Trigonal Ba3Sr2Cr5O14 from first principles

The starting structure is that of Ba5V5O14 (P-3m1), with V replaced by Cr, and the Ba on one of its sites replaced by Sr.

Method
VASP relaxed the atoms and the lattice in PBE+U, with PBE PAW potentials (O, Cr_pv, Sr_sv, Ba_sv_GW), a 520 eV cutoff, Gaussian smearing of 0.05 eV, U = 3.7 eV on Cr d and 5×5×2 k-points along the computed cell's own vectors. r2SCAN was run once at that geometry, with no U, from the same starting spins. Its potential for Cr has the 3p shell in the core. The spins are collinear and spin–orbit coupling is left out, so no moment has an orbital part. An atom's moment is the part within a sphere round it, so the atoms' moments needn't add up to the cell's. In a test, such moments on V to Ni lay typically 0.2 to 0.4 μB from measured ordered moments. In a test, a search of spin orders like the one below ended with antiparallel spins for three in four known antiferromagnets, and with parallel ones for seven in eight ferromagnets.

Computing times, on virtual CPUs of a shared Intel Xeon server
Method | k-points | Work | Runs | Total CPU time
PBE+U (VASP) | 5×5×2 | 1 cell of 24 atoms, relaxed | 10 | 6.8 h
r2SCAN (VASP) | 5×5×2 | 1 cell of 24 atoms, fixed geometry | 1 | 80 min
A total includes any relaxation, mostly from another method's geometry, and further runs for band edges, spin states, other properties or references, whose cells and meshes can differ.

In a metal, r2SCAN tends to overstate moments. The PBE+U formation energy is against the pure elements, each relaxed by the same method but with no U on Cr. It includes the fitted corrections of Wang et al. (2021) that the Materials Project uses: −0.687 eV for each O and −1.999 eV for each Cr. In a test on known compounds, such values lay typically 0.05 eV per atom from measured enthalpies, and over 0.18 in one case of ten. It doesn't show whether the crystal is stable against other compounds.

Structure
The crystal is trigonal, P-3m1 (No. 164), with a = 5.737 Å, c = 12.127 Å. These and the sites are of the conventional cell, and the computed one has 24 atoms.

Element | Site | Position | Spin moment in PBE+U (μB) | Spin moment in r2SCAN (μB)
O | 6i | 0.1552, 0.3103, 0.1022 | −0.01 | 0.00
O | 6i | 0.3309, 0.1654, 0.3109 | −0.02 | 0.01
O | 2d | 1/3, 2/3, 0.4933 | −0.07 | −0.04
Cr | 1a | 0, 0, 0 | 2.63 | 2.46
Cr | 2d | 2/3, 1/3, 0.3659 | 1.74 | 1.51
Cr | 2c | 0, 0, 0.2083 | −2.86 | −2.74
Sr | 2d | 2/3, 1/3, 0.0581 | 0.00 | 0.00
Ba | 2d | 1/3, 2/3, 0.2658 | 0.00 | 0.00
Ba | 1b | 0, 0, 1/2 | 0.00 | 0.00

Results
Property | Method and value
Net spin moment of the 24-atom cell | PBE+U gives 0.00 μB, r2SCAN gives 0.01 μB
Formation energy | PBE+U gives −2.635 eV/atom
Volume | PBE+U gives 14.40 Å³ per atom

In PBE+U the state given has antiparallel spins that cancel, and no gap or one of under 0.1 eV. Its spins started with sizes of 4 μB on Cr. The crystal was first relaxed from a start with parallel spins, and two other patterns of signs were then tried at that geometry. The lower lay 45 meV per atom of Cr below the first state, so it was relaxed in its turn and is the one given. The first had parallel spins, with a net moment of 12.00 μB for this cell. An order that wasn't tried may lie lower. The relaxation kept the symmetry of the atoms and their starting spins. Any distortions of under 0.02 Å were then averaged out.